Relaxed structures: InGaAl2O6

One point defect at a time was put into InGaAl2O6: O vacancy (4-fold site); In-on-Al antisite (site 1 of 2); In vacancy. The perfect cell has 40 atoms. Its lattice was held, and the atoms relaxed.

A neutral O vacancy (4-fold site) in InGaAl2O6 (R3), 40-atom cell, relaxed in PBE (VASP):
39
Lattice="0 5.8536 4.4975 -5.0693 -2.9268 4.4975 5.0693 -2.9268 4.4975" pbc="T T T"
In -0.017 0.007 1.693
O 1.561 0.062 3.447
O -0.862 1.322 3.419
O -0.737 -1.361 3.507
Ga -2.594 -1.496 4.128
Ga 2.556 -1.502 4.163
Ga -0.011 2.951 4.198
Al 0.078 0.027 4.622
O 3.439 -0.281 5.642
O 3.043 -2.836 5.65
O -2.004 -2.725 5.666
O -3.987 -1.201 5.671
O 1.024 -1.218 5.657
O 0.534 1.524 5.652
O -1.473 3.137 5.682
O 0.934 4.089 5.678
In -2.314 1.106 5.97
In -0.019 -2.932 6.273
In 2.536 1.517 6.297
Al 2.521 -1.433 6.995
Al -0.054 2.928 7.027
Al -2.614 -1.501 7.109
O -0.912 -1.574 7.929
O -0.673 -4.337 7.973
O 1.566 -2.797 7.954
O -3.243 0.003 8.022
O 1.851 0.056 7.964
O -0.951 1.596 8
O 4.111 1.592 7.97
O -3.429 2.761 8.005
O 1.621 2.773 7.966
Ga 0.003 0.019 8.699
Al -2.539 1.472 9.134
Al -0.013 -2.889 9.22
Al 2.528 1.426 9.234
O 0.576 -1.371 10.145
O -1.458 0.269 10.163
O 0.944 1.167 10.182
Al 0.083 -0.038 11.493

A neutral In-on-Al antisite (site 1 of 2) in InGaAl2O6 (R3), 40-atom cell, relaxed in PBE (VASP):
{"group": "R3", "cell": {"a": 10.139, "c": 13.492}, "sites": [["Al", "3a", 0, 0, 0.6519], ["Al", "9b", 0.1654, 0.8316, 0.9842], ["Al", "9b", 0.1665, 0.8322, 0.48], ["Ga", "3a", 0, 0, 0.3602], ["Ga", "9b", 0.0059, 0.5024, 0.3556], ["In", "3a", 0, 0, 0.1408], ["In", "3a", 0, 0, 0.867], ["In", "9b", 0.1694, 0.3392, 0.202], ["O", "9b", 0.015, 0.3424, 0.0802], ["O", "9b", 0.0181, 0.8263, 0.0731], ["O", "9b", 0.0337, 0.6744, 0.5773], ["O", "9b", 0.0378, 0.1757, 0.5816], ["O", "9b", 0.1429, 0.4662, 0.5831], ["O", "9b", 0.1548, 0.6693, 0.0781], ["O", "9b", 0.1614, 0.1453, 0.7424], ["O", "9b", 0.1622, 0.0201, 0.2557]]}
